Crystal record: Li8MgMn3Ni4 (P-43m)

The starting structure is that of Li2MgIr (P-43m), with the Mg on one of its sites replaced by Mn, and Ir replaced by Ni.

VASP relaxed the atoms and the lattice in PBE, with PBE PAW potentials (Li_sv, Mg, Mn_pv, Ni_pv), a 520 eV cutoff, Gaussian smearing of 0.1 eV and 5×5×5 k-points along the computed cell's own vectors. The spins are collinear and spin–orbit coupling is left out, so no moment has an orbital part. An atom's moment is the part within a sphere round it, so the atoms' moments needn't add up to the cell's. In a test, such moments on V to Ni lay typically 0.2 to 0.4 μB from measured ordered moments.

Computing times, on virtual CPUs of a shared server
Method | k-points | Work | Runs | Total CPU time
PBE (VASP) | 5×5×5 | 1 cell of 16 atoms, relaxed | 4 | 26 min
A total includes any relaxation, mostly from another method's geometry, and further runs for band edges, spin states, other properties or references, whose cells and meshes can differ.

The PBE formation energy is against the pure elements, each relaxed by the same method, and has no fitted corrections. In a test on known compounds, such values lay typically 0.05 eV per atom from measured enthalpies, and over 0.18 in one case of ten.

Net spin moment of the 16-atom cell: PBE gives 12.22 μB
Formation energy: PBE gives 0.083 eV/atom
Volume: PBE gives 13.35 Å³ per atom

In PBE the state given has parallel spins, and no gap or one of under 0.1 eV. Its spins started with sizes of 4 μB on Mn and 1.5 μB on Ni. The crystal was first relaxed from a start with parallel spins, and two other patterns of signs were then tried at that geometry. Both ended with much the same moments as the first. An order that wasn't tried may lie lower. The relaxation kept the symmetry of the atoms and their starting spins. Any distortions of under 0.02 Å were then averaged out.

As the formation energy is positive, the crystal is unstable against its elements in this method.

The crystal is cubic, P-43m (No. 215), with a = 5.977 Å. These and the sites are of the conventional cell, and the computed one has 16 atoms.

Element | Site | Position | Spin moment in PBE (μB)
Li | 1b | 1/2, 1/2, 1/2 | −0.01
Li | 3c | 0, 1/2, 1/2 | −0.01
Li | 4e | 0.2622, 0.2622, 0.2622 | −0.01
Mg | 1a | 0, 0, 0 | −0.04
Mn | 3d | 0, 0, 1/2 | 3.61
Ni | 4e | 0.2460, 0.2460, 0.7540 | 0.40